Relaxed structures: Ca2TiSnPN3

Biaxial strain was applied to Ca2TiSnPN3 in the (001) plane. Positive strain is tensile. Indices refer to the conventional cell of the ordered crystal (Pm). The atoms and the rest of the lattice relaxed, so that the only stress is the imposed one.

Ca2TiSnPN3 (Pm), relaxed in HSE06 (VASP):
{"group": "Pm", "cell": {"a": 6.154, "b": 3.289, "c": 6.274, "beta": 110.99}, "sites": [["Ca", "1a", 0.0507, 0, 0.0292], ["Ca", "1b", 0.0101, 0.5, 0.5304], ["N", "1a", 0.2934, 0, 0.7714], ["N", "1b", 0.257, 0.5, 0.3086], ["N", "1b", 0.7064, 0.5, 0.7424], ["P", "1a", 0.6998, 0, 0.2158], ["Sn", "1a", 0.4726, 0, 0.4899], ["Ti", "1b", 0.51, 0.5, 0.9123]]}

Ca2TiSnPN3 (Pm), -2.4% biaxial strain in the (001) plane, relaxed in HSE06 (VASP):
{"group": "Pm", "cell": {"a": 6.007, "b": 3.21, "c": 6.397, "beta": 110.84}, "sites": [["Ca", "1a", 0.0592, 0, 0.0343], ["Ca", "1b", 0.0045, 0.5, 0.5312], ["N", "1a", 0.2885, 0, 0.7716], ["N", "1b", 0.2565, 0.5, 0.3163], ["N", "1b", 0.7095, 0.5, 0.7369], ["P", "1a", 0.6955, 0, 0.2082], ["Sn", "1a", 0.4774, 0, 0.4929], ["Ti", "1b", 0.5089, 0.5, 0.9084]]}

Ca2TiSnPN3 (Pm), -2.4% biaxial strain in the (001) plane, relaxed in PBEsol (VASP):
{"group": "Pm", "cell": {"a": 5.959, "b": 3.198, "c": 6.407, "beta": 110.92}, "sites": [["Ca", "1a", 0.0592, 0, 0.0322], ["Ca", "1b", 0.0037, 0.5, 0.5321], ["N", "1a", 0.2852, 0, 0.7684], ["N", "1b", 0.2534, 0.5, 0.3122], ["N", "1b", 0.7152, 0.5, 0.7412], ["P", "1a", 0.6974, 0, 0.2089], ["Sn", "1a", 0.4781, 0, 0.4956], ["Ti", "1b", 0.5078, 0.5, 0.9095]]}

Ca2TiSnPN3 (Pm), -2.4% biaxial strain in the (001) plane, relaxed in r2SCAN (VASP):
{"group": "Pm", "cell": {"a": 6.014, "b": 3.223, "c": 6.422, "beta": 110.93}, "sites": [["Ca", "1a", 0.058, 0, 0.0321], ["Ca", "1b", 0.0043, 0.5, 0.5314], ["N", "1a", 0.2867, 0, 0.7704], ["N", "1b", 0.2557, 0.5, 0.3146], ["N", "1b", 0.712, 0.5, 0.7383], ["P", "1a", 0.6965, 0, 0.2092], ["Sn", "1a", 0.4781, 0, 0.4939], ["Ti", "1b", 0.5087, 0.5, 0.9101]]}

Ca2TiSnPN3 (Pm), -1.2% biaxial strain in the (001) plane, relaxed in HSE06 (VASP):
{"group": "Pm", "cell": {"a": 6.081, "b": 3.249, "c": 6.335, "beta": 110.9}, "sites": [["Ca", "1a", 0.055, 0, 0.0319], ["Ca", "1b", 0.0072, 0.5, 0.531], ["N", "1a", 0.2908, 0, 0.772], ["N", "1b", 0.2569, 0.5, 0.3127], ["N", "1b", 0.7075, 0.5, 0.7392], ["P", "1a", 0.6981, 0, 0.2119], ["Sn", "1a", 0.4754, 0, 0.4912], ["Ti", "1b", 0.5092, 0.5, 0.9103]]}

Ca2TiSnPN3 (Pm), -1.2% biaxial strain in the (001) plane, relaxed in PBEsol (VASP):
{"group": "Pm", "cell": {"a": 6.032, "b": 3.238, "c": 6.338, "beta": 111.01}, "sites": [["Ca", "1a", 0.0553, 0, 0.0301], ["Ca", "1b", 0.0062, 0.5, 0.5316], ["N", "1a", 0.2872, 0, 0.77], ["N", "1b", 0.2541, 0.5, 0.3088], ["N", "1b", 0.7128, 0.5, 0.7424], ["P", "1a", 0.6998, 0, 0.2119], ["Sn", "1a", 0.4768, 0, 0.4939], ["Ti", "1b", 0.5078, 0.5, 0.9113]]}

Ca2TiSnPN3 (Pm), -1.2% biaxial strain in the (001) plane, relaxed in r2SCAN (VASP):
{"group": "Pm", "cell": {"a": 6.088, "b": 3.262, "c": 6.36, "beta": 111.0}, "sites": [["Ca", "1a", 0.0539, 0, 0.0298], ["Ca", "1b", 0.0069, 0.5, 0.5312], ["N", "1a", 0.2889, 0, 0.771], ["N", "1b", 0.2562, 0.5, 0.311], ["N", "1b", 0.7099, 0.5, 0.7402], ["P", "1a", 0.699, 0, 0.2126], ["Sn", "1a", 0.4762, 0, 0.4922], ["Ti", "1b", 0.5089, 0.5, 0.912]]}

Ca2TiSnPN3 (Pm), +1.2% biaxial strain in the (001) plane, relaxed in HSE06 (VASP):
{"group": "Pm", "cell": {"a": 6.215, "b": 3.328, "c": 6.229, "beta": 111.11}, "sites": [["Ca", "1a", 0.0256, 0, 0.0455], ["Ca", "1b", 0.5298, 0.5, 0.0137], ["N", "1a", 0.7698, 0, 0.2966], ["N", "1b", 0.3038, 0.5, 0.256], ["N", "1b", 0.7474, 0.5, 0.7068], ["P", "1a", 0.2209, 0, 0.7011], ["Sn", "1a", 0.4882, 0, 0.4686], ["Ti", "1b", 0.9146, 0.5, 0.5117]]}

Ca2TiSnPN3 (Pm), +1.2% biaxial strain in the (001) plane, relaxed in PBEsol (VASP):
{"group": "Pm", "cell": {"a": 6.179, "b": 3.316, "c": 6.213, "beta": 111.25}, "sites": [["Ca", "1a", 0.047, 0, 0.0247], ["Ca", "1b", 0.0124, 0.5, 0.5302], ["N", "1a", 0.2921, 0, 0.7704], ["N", "1b", 0.2541, 0.5, 0.3007], ["N", "1b", 0.7101, 0.5, 0.7483], ["P", "1a", 0.7033, 0, 0.2193], ["Sn", "1a", 0.4721, 0, 0.4909], ["Ti", "1b", 0.509, 0.5, 0.9155]]}

Ca2TiSnPN3 (Pm), +1.2% biaxial strain in the (001) plane, relaxed in r2SCAN (VASP):
{"group": "Pm", "cell": {"a": 6.236, "b": 3.342, "c": 6.241, "beta": 111.24}, "sites": [["Ca", "1a", 0.0453, 0, 0.0241], ["Ca", "1b", 0.0133, 0.5, 0.5301], ["N", "1a", 0.2941, 0, 0.77], ["N", "1b", 0.2557, 0.5, 0.3026], ["N", "1b", 0.708, 0.5, 0.7469], ["P", "1a", 0.7023, 0, 0.2208], ["Sn", "1a", 0.4706, 0, 0.4894], ["Ti", "1b", 0.5108, 0.5, 0.9162]]}

Ca2TiSnPN3 (Pm), +2.4% biaxial strain in the (001) plane, relaxed in HSE06 (VASP):
{"group": "Pm", "cell": {"a": 6.15, "b": 3.368, "c": 6.309, "beta": 107.62}, "sites": [["Ca", "1a", 0.0146, 0, 0.0231], ["Ca", "1b", 0.5409, 0.5, 0.0099], ["N", "1a", 0.7548, 0, 0.3252], ["N", "1b", 0.2838, 0.5, 0.2294], ["N", "1b", 0.8017, 0.5, 0.7604], ["P", "1a", 0.2389, 0, 0.6958], ["Sn", "1a", 0.4491, 0, 0.4205], ["Ti", "1b", 0.9162, 0.5, 0.5356]]}

Ca2TiSnPN3 (Pm), +2.4% biaxial strain in the (001) plane, relaxed in PBEsol (VASP):
{"group": "Pm", "cell": {"a": 6.152, "b": 3.356, "c": 6.252, "beta": 111.38}, "sites": [["Ca", "1a", 0.0205, 0, 0.0414], ["Ca", "1b", 0.5293, 0.5, 0.0165], ["N", "1a", 0.7691, 0, 0.2953], ["N", "1b", 0.2954, 0.5, 0.2529], ["N", "1b", 0.7541, 0.5, 0.7108], ["P", "1a", 0.2247, 0, 0.7045], ["Sn", "1a", 0.4889, 0, 0.4678], ["Ti", "1b", 0.918, 0.5, 0.5107]]}

Ca2TiSnPN3 (Pm), +2.4% biaxial strain in the (001) plane, relaxed in r2SCAN (VASP):
{"group": "Pm", "cell": {"a": 6.184, "b": 3.381, "c": 6.31, "beta": 111.39}, "sites": [["Ca", "1a", 0.0197, 0, 0.0393], ["Ca", "1b", 0.5294, 0.5, 0.0174], ["N", "1a", 0.7678, 0, 0.2976], ["N", "1b", 0.2972, 0.5, 0.2541], ["N", "1b", 0.7535, 0.5, 0.7097], ["P", "1a", 0.2265, 0, 0.703], ["Sn", "1a", 0.4872, 0, 0.4657], ["Ti", "1b", 0.9187, 0.5, 0.5131]]}

Ca2TiSnPN3 (Pm), +2.4% biaxial strain in the (001) plane, other dimensions held, relaxed in HSE06 (VASP):
{"group": "Pm", "cell": {"a": 6.295, "b": 3.368, "c": 6.302, "beta": 111.46}, "sites": [["Ca", "1a", 0.0273, 0, 0.0443], ["Ca", "1b", 0.5285, 0.5, 0.0147], ["N", "1a", 0.7669, 0, 0.3006], ["N", "1b", 0.3057, 0.5, 0.2546], ["N", "1b", 0.7509, 0.5, 0.7082], ["P", "1a", 0.2212, 0, 0.6978], ["Sn", "1a", 0.4874, 0, 0.4656], ["Ti", "1b", 0.9121, 0.5, 0.5141]]}

Ca2TiSnPN3 (Pm), +2.4% biaxial strain in the (001) plane, other dimensions held, relaxed in PBEsol (VASP):
{"group": "Pm", "cell": {"a": 6.252, "b": 3.356, "c": 6.294, "beta": 111.58}, "sites": [["Ca", "1a", 0.0478, 0, 0.0274], ["Ca", "1b", 0.0134, 0.5, 0.5289], ["N", "1a", 0.2949, 0, 0.7696], ["N", "1b", 0.2533, 0.5, 0.3035], ["N", "1b", 0.7087, 0.5, 0.7488], ["P", "1a", 0.7008, 0, 0.2186], ["Sn", "1a", 0.4711, 0, 0.4905], ["Ti", "1b", 0.5099, 0.5, 0.9127]]}

Ca2TiSnPN3 (Pm), +2.4% biaxial strain in the (001) plane, other dimensions held, relaxed in r2SCAN (VASP):
{"group": "Pm", "cell": {"a": 6.31, "b": 3.381, "c": 6.319, "beta": 111.57}, "sites": [["Ca", "1a", 0.0455, 0, 0.0262], ["Ca", "1b", 0.0142, 0.5, 0.5288], ["N", "1a", 0.2971, 0, 0.7681], ["N", "1b", 0.2547, 0.5, 0.3049], ["N", "1b", 0.7078, 0.5, 0.7488], ["P", "1a", 0.6995, 0, 0.2206], ["Sn", "1a", 0.4687, 0, 0.489], ["Ti", "1b", 0.5124, 0.5, 0.9138]]}
